Relaxed structures: ZnHgSeTe

In ZnHgSeTe, every Hg atom was replaced by Be or Pb. Each began in the structure of ZnHgSeTe, and the atoms and the lattice relaxed within its symmetry.

ZnHgSeTe (P3m1), relaxed in LDA (GPAW):
{"group": "P3m1", "cell": {"a": 4.25, "c": 20.872}, "sites": [["Hg", "1a", 0, 0, 0.8213], ["Hg", "1b", "1/3", "2/3", 0.5061], ["Hg", "1c", "2/3", "1/3", 0.1754], ["Se", "1a", 0, 0, 0.461], ["Se", "1b", "1/3", "2/3", 0.6316], ["Se", "1c", "2/3", "1/3", 0.7762], ["Te", "1a", 0, 0, 0.9537], ["Te", "1b", "1/3", "2/3", 0.1175], ["Te", "1c", "2/3", "1/3", 0.3061], ["Zn", "1a", 0, 0, 0.3463], ["Zn", "1b", "1/3", "2/3", 0.9938], ["Zn", "1c", "2/3", "1/3", 0.661]]}

ZnBeSeTe (P3m1), relaxed in r2SCAN (VASP):
{"group": "P3m1", "cell": {"a": 4.006, "c": 19.679}, "sites": [["Be", "1a", 0, 0, 0.8183], ["Be", "1b", "1/3", "2/3", 0.5064], ["Be", "1c", "2/3", "1/3", 0.171], ["Se", "1a", 0, 0, 0.4737], ["Se", "1b", "1/3", "2/3", 0.6191], ["Se", "1c", "2/3", "1/3", 0.7861], ["Te", "1a", 0, 0, 0.942], ["Te", "1b", "1/3", "2/3", 0.1299], ["Te", "1c", "2/3", "1/3", 0.2947], ["Zn", "1a", 0, 0, 0.3499], ["Zn", "1b", "1/3", "2/3", 0.9973], ["Zn", "1c", "2/3", "1/3", 0.6615]]}

ZnBeSeTe (P3m1), relaxed in PBEsol (VASP):
{"group": "P3m1", "cell": {"a": 3.978, "c": 19.558}, "sites": [["Be", "1a", 0, 0, 0.8179], ["Be", "1b", "1/3", "2/3", 0.5059], ["Be", "1c", "2/3", "1/3", 0.1709], ["Se", "1a", 0, 0, 0.4742], ["Se", "1b", "1/3", "2/3", 0.6189], ["Se", "1c", "2/3", "1/3", 0.7865], ["Te", "1a", 0, 0, 0.9417], ["Te", "1b", "1/3", "2/3", 0.1302], ["Te", "1c", "2/3", "1/3", 0.2944], ["Zn", "1a", 0, 0, 0.3503], ["Zn", "1b", "1/3", "2/3", 0.9975], ["Zn", "1c", "2/3", "1/3", 0.6616]]}

ZnBeSeTe (P3m1), relaxed in LDA (GPAW):
{"group": "P3m1", "cell": {"a": 3.933, "c": 19.304}, "sites": [["Be", "1a", 0, 0, 0.8181], ["Be", "1b", "1/3", "2/3", 0.5057], ["Be", "1c", "2/3", "1/3", 0.1709], ["Se", "1a", 0, 0, 0.4738], ["Se", "1b", "1/3", "2/3", 0.6193], ["Se", "1c", "2/3", "1/3", 0.7864], ["Te", "1a", 0, 0, 0.9422], ["Te", "1b", "1/3", "2/3", 0.1299], ["Te", "1c", "2/3", "1/3", 0.2948], ["Zn", "1a", 0, 0, 0.35], ["Zn", "1b", "1/3", "2/3", 0.9974], ["Zn", "1c", "2/3", "1/3", 0.6616]]}

ZnPbSeTe (P3m1), unstable to distortion according to a learned potential, relaxed in r2SCAN (VASP):
{"group": "P3m1", "cell": {"a": 4.277, "c": 25.332}, "sites": [["Pb", "1a", 0, 0, 0.8221], ["Pb", "1b", "1/3", "2/3", 0.5067], ["Pb", "1c", "2/3", "1/3", 0.1735], ["Se", "1a", 0, 0, 0.4493], ["Se", "1b", "1/3", "2/3", 0.6409], ["Se", "1c", "2/3", "1/3", 0.7649], ["Te", "1a", 0, 0, 0.9637], ["Te", "1b", "1/3", "2/3", 0.1052], ["Te", "1c", "2/3", "1/3", 0.3151], ["Zn", "1a", 0, 0, 0.3482], ["Zn", "1b", "1/3", "2/3", 0.9968], ["Zn", "1c", "2/3", "1/3", 0.6635]]}

ZnPbSeTe (P3m1), unstable to distortion according to a learned potential, relaxed in PBEsol (VASP):
{"group": "P3m1", "cell": {"a": 4.252, "c": 24.898}, "sites": [["Pb", "1a", 0, 0, 0.8229], ["Pb", "1b", "1/3", "2/3", 0.5077], ["Pb", "1c", "2/3", "1/3", 0.1744], ["Se", "1a", 0, 0, 0.4495], ["Se", "1b", "1/3", "2/3", 0.6401], ["Se", "1c", "2/3", "1/3", 0.7649], ["Te", "1a", 0, 0, 0.9628], ["Te", "1b", "1/3", "2/3", 0.1051], ["Te", "1c", "2/3", "1/3", 0.3142], ["Zn", "1a", 0, 0, 0.3483], ["Zn", "1b", "1/3", "2/3", 0.9968], ["Zn", "1c", "2/3", "1/3", 0.6632]]}

ZnPbSeTe (P3m1), unstable to distortion according to a learned potential, relaxed in LDA (GPAW):
{"group": "P3m1", "cell": {"a": 4.182, "c": 24.648}, "sites": [["Pb", "1a", 0, 0, 0.8232], ["Pb", "1b", "1/3", "2/3", 0.5079], ["Pb", "1c", "2/3", "1/3", 0.1746], ["Se", "1a", 0, 0, 0.4487], ["Se", "1b", "1/3", "2/3", 0.6405], ["Se", "1c", "2/3", "1/3", 0.7643], ["Te", "1a", 0, 0, 0.9633], ["Te", "1b", "1/3", "2/3", 0.1047], ["Te", "1c", "2/3", "1/3", 0.3144], ["Zn", "1a", 0, 0, 0.3482], ["Zn", "1b", "1/3", "2/3", 0.9971], ["Zn", "1c", "2/3", "1/3", 0.6632]]}

ZnPbSeTe (P3m1), held on the lattice of ZnHgSeTe, relaxed in r2SCAN (VASP):
{"group": "P3m1", "cell": {"a": 4.339, "c": 21.316}, "sites": [["Pb", "1a", 0, 0, 0.8196], ["Pb", "1b", "1/3", "2/3", 0.5119], ["Pb", "1c", "2/3", "1/3", 0.1772], ["Se", "1a", 0, 0, 0.4566], ["Se", "1b", "1/3", "2/3", 0.6481], ["Se", "1c", "2/3", "1/3", 0.7643], ["Te", "1a", 0, 0, 0.963], ["Te", "1b", "1/3", "2/3", 0.105], ["Te", "1c", "2/3", "1/3", 0.3215], ["Zn", "1a", 0, 0, 0.3451], ["Zn", "1b", "1/3", "2/3", 0.9856], ["Zn", "1c", "2/3", "1/3", 0.6521]]}

ZnPbSeTe (P3m1), held on the lattice of ZnHgSeTe, relaxed in PBEsol (VASP):
{"group": "P3m1", "cell": {"a": 4.31, "c": 21.14}, "sites": [["Pb", "1a", 0, 0, 0.8177], ["Pb", "1b", "1/3", "2/3", 0.5157], ["Pb", "1c", "2/3", "1/3", 0.1779], ["Se", "1a", 0, 0, 0.459], ["Se", "1b", "1/3", "2/3", 0.6533], ["Se", "1c", "2/3", "1/3", 0.7605], ["Te", "1a", 0, 0, 0.962], ["Te", "1b", "1/3", "2/3", 0.1046], ["Te", "1c", "2/3", "1/3", 0.3228], ["Zn", "1a", 0, 0, 0.3467], ["Zn", "1b", "1/3", "2/3", 0.9844], ["Zn", "1c", "2/3", "1/3", 0.6454]]}

ZnPbSeTe (P3m1), held on the lattice of ZnHgSeTe, relaxed in LDA (GPAW):
{"group": "P3m1", "cell": {"a": 4.25, "c": 20.872}, "sites": [["Pb", "1a", 0, 0, 0.8178], ["Pb", "1b", "1/3", "2/3", 0.5167], ["Pb", "1c", "2/3", "1/3", 0.1784], ["Se", "1a", 0, 0, 0.4586], ["Se", "1b", "1/3", "2/3", 0.655], ["Se", "1c", "2/3", "1/3", 0.7594], ["Te", "1a", 0, 0, 0.9624], ["Te", "1b", "1/3", "2/3", 0.1043], ["Te", "1c", "2/3", "1/3", 0.3235], ["Zn", "1a", 0, 0, 0.3463], ["Zn", "1b", "1/3", "2/3", 0.9841], ["Zn", "1c", "2/3", "1/3", 0.6436]]}
